Relaxed structures: BaPd4B

Films of BaPd4B with (001) faces were cut to different thicknesses. Each has the bulk's composition, and bare surfaces. The in-plane lattice was held at the bulk's, and all atoms relaxed.

The (001) surface of BaPd4B (Pnma), 6.0 Å film, relaxed in r2SCAN:
12
Lattice="6.1406 0 0 0 5.6399 0 0 0 18.5531" pbc="T T F"
Pd 0.405 1.41 6.619
Ba 1.921 4.23 7.158
Pd 5.061 0.011 8.394
Pd 5.061 2.809 8.394
Pd 2.722 1.41 8.476
B 0.591 1.41 8.656
B 5.55 4.23 9.897
Pd 3.418 4.23 10.078
Pd 1.08 2.831 10.159
Pd 1.08 5.629 10.159
Ba 4.22 1.41 11.396
Pd 5.735 4.23 11.935

The (001) surface of BaPd4B (Pnma), 6.0 Å film, relaxed in PBEsol:
12
Lattice="6.0737 0 0 0 5.5785 0 0 0 18.5531" pbc="T T F"
Pd 0.458 1.395 6.644
Ba 1.895 4.184 7.192
Pd 5.007 0.011 8.375
Pd 5.007 2.778 8.375
Pd 2.697 1.395 8.502
B 0.577 1.395 8.68
B 5.497 4.184 9.873
Pd 3.377 4.184 10.052
Pd 1.067 2.8 10.178
Pd 1.067 5.568 10.178
Ba 4.178 1.395 11.362
Pd 5.615 4.184 11.909

The (001) surface of BaPd4B (Pnma), 11.9 Å film, relaxed in r2SCAN:
24
Lattice="6.1406 0 0 0 5.6399 0 0 0 24.517" pbc="T T F"
Pd 0.498 1.41 6.6
Ba 1.95 4.23 7.097
Pd 5.121 0.007 8.332
Pd 5.121 2.813 8.332
Pd 2.728 1.41 8.476
B 0.617 1.41 8.662
B 5.556 4.23 9.89
Pd 3.442 4.23 9.95
Pd 1.062 2.857 10.214
Pd 1.062 5.602 10.214
Ba 4.2 1.41 11.229
Pd 5.485 4.23 12.036
Pd 2.415 4.23 12.481
Ba 1.13 1.41 13.288
Pd 4.132 2.857 14.303
Pd 4.132 5.602 14.303
Pd 0.372 4.23 14.567
B 2.486 4.23 14.626
B 3.687 1.41 15.855
Pd 5.798 1.41 16.041
Pd 2.051 0.007 16.185
Pd 2.051 2.813 16.185
Ba 5.02 4.23 17.42
Pd 3.569 1.41 17.917

The (001) surface of BaPd4B (Pnma), 11.9 Å film, relaxed in PBEsol:
24
Lattice="6.0737 0 0 0 5.5785 0 0 0 24.517" pbc="T T F"
Pd 0.531 1.395 6.656
Ba 1.921 4.184 7.167
Pd 5.062 0.007 8.355
Pd 5.062 2.782 8.355
Pd 2.707 1.395 8.532
B 0.604 1.395 8.709
B 5.495 4.184 9.911
Pd 3.397 4.184 9.965
Pd 1.051 2.822 10.256
Pd 1.051 5.546 10.256
Ba 4.152 1.395 11.246
Pd 5.41 4.184 12.047
Pd 2.373 4.184 12.47
Ba 1.115 1.395 13.271
Pd 4.088 2.822 14.261
Pd 4.088 5.546 14.261
Pd 0.36 4.184 14.552
B 2.459 4.184 14.606
B 3.641 1.395 15.808
Pd 5.744 1.395 15.985
Pd 2.025 0.007 16.162
Pd 2.025 2.782 16.162
Ba 4.958 4.184 17.35
Pd 3.568 1.395 17.861

The (001) surface of BaPd4B (Pnma), 17.9 Å film, relaxed in r2SCAN:
36
Lattice="6.1406 0 0 0 5.6399 0 0 0 30.4808" pbc="T T F"
Pd 0.474 1.41 6.561
Ba 1.928 4.23 7.06
Pd 5.098 0.005 8.292
Pd 5.098 2.815 8.292
Pd 2.705 1.41 8.438
B 0.593 1.41 8.623
Pd 3.425 4.23 9.922
B 5.532 4.23 9.856
Pd 1.04 2.857 10.174
Pd 1.04 5.603 10.174
Ba 4.189 1.41 11.182
Pd 5.48 4.23 12.011
Pd 2.388 4.23 12.447
Ba 1.128 1.41 13.24
Pd 4.089 2.855 14.26
Pd 4.089 5.605 14.26
Pd 0.381 4.23 14.531
B 2.472 4.23 14.618
B 3.668 1.41 15.863
Pd 5.759 1.41 15.95
Pd 2.051 0.035 16.221
Pd 2.051 2.785 16.221
Ba 5.013 4.23 17.24
Pd 3.753 1.41 18.034
Pd 0.66 1.41 18.47
Ba 1.951 4.23 19.299
Pd 5.1 0.037 20.307
Pd 5.1 2.783 20.307
B 0.608 1.41 20.625
Pd 2.716 1.41 20.559
B 5.548 4.23 21.857
Pd 3.436 4.23 22.043
Pd 1.042 2.825 22.189
Pd 1.042 5.635 22.189
Ba 4.212 1.41 23.421
Pd 5.667 4.23 23.919

The (001) surface of BaPd4B (Pnma), 17.9 Å film, relaxed in PBEsol:
36
Lattice="6.0737 0 0 0 5.5785 0 0 0 30.4808" pbc="T T F"
Pd 0.509 1.395 6.654
Ba 1.902 4.184 7.166
Pd 5.042 0.006 8.352
Pd 5.042 2.783 8.352
Pd 2.686 1.395 8.529
B 0.583 1.395 8.708
B 5.475 4.184 9.91
Pd 3.381 4.184 9.971
Pd 1.032 2.822 10.253
Pd 1.032 5.546 10.253
Ba 4.142 1.395 11.236
Pd 5.402 4.184 12.054
Pd 2.348 4.184 12.473
Ba 1.112 1.395 13.26
Pd 4.048 2.82 14.256
Pd 4.048 5.548 14.256
Pd 0.366 4.184 14.549
B 2.445 4.184 14.631
B 3.628 1.395 15.85
Pd 5.708 1.395 15.932
Pd 2.026 0.031 16.225
Pd 2.026 2.759 16.225
Ba 4.962 4.184 17.221
Pd 3.725 1.395 18.008
Pd 0.672 1.395 18.426
Ba 1.932 4.184 19.245
Pd 5.042 0.033 20.228
Pd 5.042 2.756 20.228
Pd 2.692 1.395 20.51
B 0.599 1.395 20.57
B 5.491 4.184 21.772
Pd 3.388 4.184 21.952
Pd 1.032 2.795 22.129
Pd 1.032 5.573 22.129
Ba 4.171 1.395 23.314
Pd 5.564 4.184 23.826
